Relaxed structures: Sc2InSe

In Sc2InSe, every Se atom was replaced by S or Te. Each began in the structure of Sc2InSe, and the atoms and the lattice relaxed within its symmetry.

Sc2InSe (R3m), relaxed in LDA (VASP):
{"group": "R3m", "cell": {"a": 3.571, "c": 22.996}, "sites": [["In", "3a", 0, 0, 0.4301], ["Sc", "3a", 0, 0, 0.1944], ["Sc", "3a", 0, 0, 0.9999], ["Se", "3a", 0, 0, 0.598]]}

Sc2InSe (R3m), relaxed in r2SCAN (our DFT code):
{"group": "R3m", "cell": {"a": 3.647, "c": 23.508}, "sites": [["In", "3a", 0, 0, 0.4301], ["Sc", "3a", 0, 0, 0.0001], ["Sc", "3a", 0, 0, 0.194], ["Se", "3a", 0, 0, 0.5982]]}

Sc2InSe (R3m), relaxed in mBEEF (VASP):
{"group": "R3m", "cell": {"a": 3.648, "c": 23.583}, "sites": [["In", "3a", 0, 0, 0.5697], ["Sc", "3a", 0, 0, 0.8073], ["Sc", "3a", 0, 0, 0.9987], ["Se", "3a", 0, 0, 0.4019]]}

Sc2InSe (R3m), relaxed in HSE06 (our DFT code):
{"group": "R3m", "cell": {"a": 3.633, "c": 23.557}, "sites": [["In", "3a", 0, 0, 0.4303], ["Sc", "3a", 0, 0, 0.1943], ["Sc", "3a", 0, 0, 0.9997], ["Se", "3a", 0, 0, 0.5981]]}

Sc2InS (R3m), relaxed in PBEsol (our DFT code):
{"group": "R3m", "cell": {"a": 3.507, "c": 22.878}, "sites": [["In", "3a", 0, 0, 0.4302], ["S", "3a", 0, 0, 0.5979], ["Sc", "3a", 0, 0, 0.1997], ["Sc", "3a", 0, 0, 0.9946]]}

Sc2InS (R3m), relaxed in LDA (VASP):
{"group": "R3m", "cell": {"a": 3.479, "c": 22.591}, "sites": [["In", "3a", 0, 0, 0.4302], ["S", "3a", 0, 0, 0.5979], ["Sc", "3a", 0, 0, 0.1993], ["Sc", "3a", 0, 0, 0.995]]}

Sc2InS (R3m), relaxed in mBEEF (VASP):
{"group": "R3m", "cell": {"a": 3.555, "c": 23.088}, "sites": [["In", "3a", 0, 0, 0.5696], ["S", "3a", 0, 0, 0.402], ["Sc", "3a", 0, 0, 0.0038], ["Sc", "3a", 0, 0, 0.8021]]}

Sc2InS (R3m), relaxed in HSE06 (our DFT code):
{"group": "R3m", "cell": {"a": 3.542, "c": 23.071}, "sites": [["In", "3a", 0, 0, 0.5697], ["S", "3a", 0, 0, 0.402], ["Sc", "3a", 0, 0, 0.0057], ["Sc", "3a", 0, 0, 0.8002]]}

Sc2InTe (R3m), unstable to distortion according to a learned potential, relaxed in LDA (VASP):
{"group": "R3m", "cell": {"a": 3.738, "c": 23.584}, "sites": [["In", "3a", 0, 0, 0.4298], ["Sc", "3a", 0, 0, 0.0083], ["Sc", "3a", 0, 0, 0.1861], ["Te", "3a", 0, 0, 0.5982]]}

Sc2InTe (R3m), unstable to distortion according to a learned potential, relaxed in r2SCAN (our DFT code):
{"group": "R3m", "cell": {"a": 3.842, "c": 23.948}, "sites": [["In", "3a", 0, 0, 0.4299], ["Sc", "3a", 0, 0, 0.0085], ["Sc", "3a", 0, 0, 0.1855], ["Te", "3a", 0, 0, 0.5985]]}

Sc2InTe (R3m), unstable to distortion according to a learned potential, relaxed in mBEEF (VASP):
{"group": "R3m", "cell": {"a": 3.815, "c": 24.148}, "sites": [["In", "3a", 0, 0, 0.4301], ["Sc", "3a", 0, 0, 0.0088], ["Sc", "3a", 0, 0, 0.1852], ["Te", "3a", 0, 0, 0.5983]]}

Sc2InTe (R3m), unstable to distortion according to a learned potential, relaxed in HSE06 (our DFT code):
{"group": "R3m", "cell": {"a": 3.801, "c": 24.228}, "sites": [["In", "3a", 0, 0, 0.57], ["Sc", "3a", 0, 0, 0.8138], ["Sc", "3a", 0, 0, 0.9921], ["Te", "3a", 0, 0, 0.4017]]}

Sc2InTe (R3m), held on the lattice of Sc2InSe, relaxed in PBEsol (our DFT code):
{"group": "R3m", "cell": {"a": 3.599, "c": 23.326}, "sites": [["In", "3a", 0, 0, 0.4299], ["Sc", "3a", 0, 0, 0.0088], ["Sc", "3a", 0, 0, 0.1857], ["Te", "3a", 0, 0, 0.598]]}

Sc2InTe (R3m), held on the lattice of Sc2InSe, relaxed in LDA (VASP):
{"group": "R3m", "cell": {"a": 3.571, "c": 22.997}, "sites": [["In", "3a", 0, 0, 0.4299], ["Sc", "3a", 0, 0, 0.0092], ["Sc", "3a", 0, 0, 0.1853], ["Te", "3a", 0, 0, 0.598]]}

Sc2InTe (R3m), held on the lattice of Sc2InSe, relaxed in r2SCAN (our DFT code):
{"group": "R3m", "cell": {"a": 3.647, "c": 23.509}, "sites": [["In", "3a", 0, 0, 0.57], ["Sc", "3a", 0, 0, 0.8147], ["Sc", "3a", 0, 0, 0.991], ["Te", "3a", 0, 0, 0.4019]]}

Sc2InTe (R3m), held on the lattice of Sc2InSe, relaxed in mBEEF (VASP):
{"group": "R3m", "cell": {"a": 3.647, "c": 23.585}, "sites": [["In", "3a", 0, 0, 0.5699], ["Sc", "3a", 0, 0, 0.8152], ["Sc", "3a", 0, 0, 0.9904], ["Te", "3a", 0, 0, 0.4021]]}

Sc2InTe (R3m), held on the lattice of Sc2InSe, relaxed in HSE06 (our DFT code):
{"group": "R3m", "cell": {"a": 3.633, "c": 23.558}, "sites": [["In", "3a", 0, 0, 0.57], ["Sc", "3a", 0, 0, 0.8143], ["Sc", "3a", 0, 0, 0.9914], ["Te", "3a", 0, 0, 0.4019]]}
